Relaxed structures: ZrSi2

In ZrSi2, every Zr atom was replaced by Sc, Nb or Ta. Each began in the structure of ZrSi2, and the atoms and the lattice relaxed within its symmetry.

ZrSi2 (Cmcm), relaxed in MS-PBEl (VASP):
{"group": "Cmcm", "cell": {"a": 3.701, "b": 14.764, "c": 3.67}, "sites": [["Si", "4c", 0, 0.2505, 0.25], ["Si", "4c", 0, 0.4468, 0.75], ["Zr", "4c", 0, 0.1055, 0.75]]}

ScSi2 (Cmcm), relaxed in MS-PBEl (VASP):
{"group": "Cmcm", "cell": {"a": 3.773, "b": 14.693, "c": 3.674}, "sites": [["Sc", "4c", 0, 0.1027, 0.75], ["Si", "4c", 0, 0.2511, 0.25], ["Si", "4c", 0, 0.4482, 0.75]]}

NbSi2 (Cmcm), relaxed in LDA (VASP):
{"group": "Cmcm", "cell": {"a": 3.51, "b": 14.044, "c": 3.548}, "sites": [["Nb", "4c", 0, 0.1095, 0.75], ["Si", "4c", 0, 0.2493, 0.25], ["Si", "4c", 0, 0.4422, 0.75]]}

NbSi2 (Cmcm), relaxed in MS-PBEl (VASP):
{"group": "Cmcm", "cell": {"a": 3.545, "b": 14.157, "c": 3.573}, "sites": [["Nb", "4c", 0, 0.1097, 0.25], ["Si", "4c", 0, 0.2495, 0.75], ["Si", "4c", 0, 0.442, 0.25]]}

TaSi2 (Cmcm), relaxed in MS-PBEl (VASP):
{"group": "Cmcm", "cell": {"a": 3.544, "b": 14.133, "c": 3.564}, "sites": [["Si", "4c", 0, 0.2497, 0.75], ["Si", "4c", 0, 0.4415, 0.25], ["Ta", "4c", 0, 0.1106, 0.25]]}

TaSi2 (Cmcm), held on the lattice of ZrSi2, relaxed in LDA (VASP):
{"group": "Cmcm", "cell": {"a": 3.657, "b": 14.517, "c": 3.642}, "sites": [["Si", "4c", 0, 0.25, 0.25], ["Si", "4c", 0, 0.4417, 0.75], ["Ta", "4c", 0, 0.1129, 0.75]]}

TaSi2 (Cmcm), held on the lattice of ZrSi2, relaxed in r2SCAN+SOC (our DFT code):
{"group": "Cmcm", "cell": {"a": 3.688, "b": 14.86, "c": 3.667}, "sites": [["Si", "4c", 0, 0.2501, 0.25], ["Si", "4c", 0, 0.4428, 0.75], ["Ta", "4c", 0, 0.1151, 0.75]]}

TaSi2 (Cmcm), held on the lattice of ZrSi2, relaxed in MS-PBEl (VASP):
{"group": "Cmcm", "cell": {"a": 3.701, "b": 14.766, "c": 3.67}, "sites": [["Si", "4c", 0, 0.2502, 0.25], ["Si", "4c", 0, 0.4411, 0.75], ["Ta", "4c", 0, 0.1144, 0.75]]}
